Relaxed structures: Hf2ZrIn3

Films of Hf2ZrIn3 with (010) faces were cut to different thicknesses. Each has the bulk's composition, and bare surfaces. Indices refer to the conventional cell of the ordered crystal (Cmmm). On the tetragonal axes of the simpler crystal in which Zr and Hf aren't told apart, (010) is of the type {110}. The in-plane lattice was held at the bulk's, and all atoms relaxed.

Hf2ZrIn3 (Cmmm), relaxed in PBEsol:
{"group": "Cmmm", "cell": {"a": 4.368, "b": 13.121, "c": 4.388}, "sites": [["Hf", "4i", 0, 0.3322, 0], ["In", "2c", 0, 0.5, 0.5], ["In", "4j", 0, 0.167, 0.5], ["Zr", "2a", 0, 0, 0]]}

Hf2ZrIn3 (Cmmm), relaxed in r2SCAN+SOC:
{"group": "Cmmm", "cell": {"a": 4.403, "b": 13.215, "c": 4.436}, "sites": [["Hf", "4i", 0, 0.3321, 0], ["In", "2c", 0, 0.5, 0.5], ["In", "4j", 0, 0.1673, 0.5], ["Zr", "2a", 0, 0, 0]]}

The (010) surface of Hf2ZrIn3 (Cmmm), 6.6 Å film, relaxed in r2SCAN:
6
Lattice="4.4404 0 0 0 4.4039 0 0 0 17.405" pbc="T T F"
In 2.22 2.202 6.373
Hf 0 0 6.577
In 2.22 0 8.702
Zr 0 2.202 8.702
Hf 0 0 10.828
In 2.22 2.202 11.032

The (010) surface of Hf2ZrIn3 (Cmmm), 6.6 Å film, relaxed in PBEsol:
6
Lattice="4.3885 0 0 0 4.3691 0 0 0 17.405" pbc="T T F"
In 2.194 2.185 6.393
Hf 0 0 6.609
In 2.194 0 8.702
Zr 0 2.185 8.702
Hf 0 0 10.796
In 2.194 2.185 11.012

The (010) surface of Hf2ZrIn3 (Cmmm), 13.1 Å film, relaxed in r2SCAN:
12
Lattice="4.4404 0 0 0 4.4039 0 0 0 23.9668" pbc="T T F"
In 2.22 2.202 6.353
Hf 0 0 6.538
In 2.22 0 8.643
Zr 0 2.202 8.702
Hf 0 0 10.903
In 2.22 2.202 10.889
In 2.22 0 13.078
Hf 0 2.202 13.064
Zr 0 0 15.264
In 2.22 2.202 15.324
Hf 0 2.202 17.429
In 2.22 0 17.613

The (010) surface of Hf2ZrIn3 (Cmmm), 13.1 Å film, relaxed in PBEsol:
12
Lattice="4.3885 0 0 0 4.3691 0 0 0 23.9668" pbc="T T F"
In 2.194 2.185 6.406
Hf 0 0 6.59
In 2.194 0 8.676
Zr 0 2.185 8.731
Hf 0 0 10.911
In 2.194 2.185 10.895
In 2.194 0 13.072
Hf 0 2.185 13.056
Zr 0 0 15.236
In 2.194 2.185 15.29
Hf 0 2.185 17.377
In 2.194 0 17.561

The (010) surface of Hf2ZrIn3 (Cmmm), 19.7 Å film, relaxed in r2SCAN:
18
Lattice="4.4404 0 0 0 4.4039 0 0 0 30.5286" pbc="T T F"
In 2.22 2.202 6.334
Hf 0 0 6.51
In 2.22 0 8.62
Zr 0 2.202 8.681
Hf 0 0 10.888
In 2.22 2.202 10.87
In 2.22 0 13.058
Hf 0 2.202 13.053
Zr 0 0 15.264
In 2.22 2.202 15.264
In 2.22 0 17.471
Hf 0 2.202 17.476
Hf 0 0 19.641
In 2.22 2.202 19.659
Zr 0 2.202 21.848
In 2.22 0 21.909
Hf 0 0 24.018
In 2.22 2.202 24.194

The (010) surface of Hf2ZrIn3 (Cmmm), 19.7 Å film, relaxed in PBEsol:
18
Lattice="4.3885 0 0 0 4.3691 0 0 0 30.5286" pbc="T T F"
In 2.194 2.185 6.414
Hf 0 0 6.592
In 2.194 0 8.682
Zr 0 2.185 8.737
Hf 0 0 10.921
In 2.194 2.185 10.906
In 2.194 0 13.081
Hf 0 2.185 13.069
Zr 0 0 15.264
In 2.194 2.185 15.264
In 2.194 0 17.447
Hf 0 2.185 17.46
Hf 0 0 19.607
In 2.194 2.185 19.623
In 2.194 0 21.847
Zr 0 2.185 21.792
Hf 0 0 23.937
In 2.194 2.185 24.114

The (010) surface of Hf2ZrIn3 (Cmmm), 19.7 Å film, relaxed in r2SCAN+SOC:
18
Lattice="4.4357 0 0 0 4.4027 0 0 0 30.5286" pbc="T T F"
In 2.218 2.201 6.335
Hf 0 0 6.51
In 2.218 0 8.621
Zr 0 2.201 8.681
Hf 0 0 10.886
In 2.218 2.201 10.871
In 2.218 0 13.058
Hf 0 2.201 13.052
Zr 0 0 15.264
In 2.218 2.201 15.264
In 2.218 0 17.471
Hf 0 2.201 17.476
Hf 0 0 19.642
In 2.218 2.201 19.657
Zr 0 2.201 21.848
In 2.218 0 21.908
Hf 0 0 24.018
In 2.218 2.201 24.194
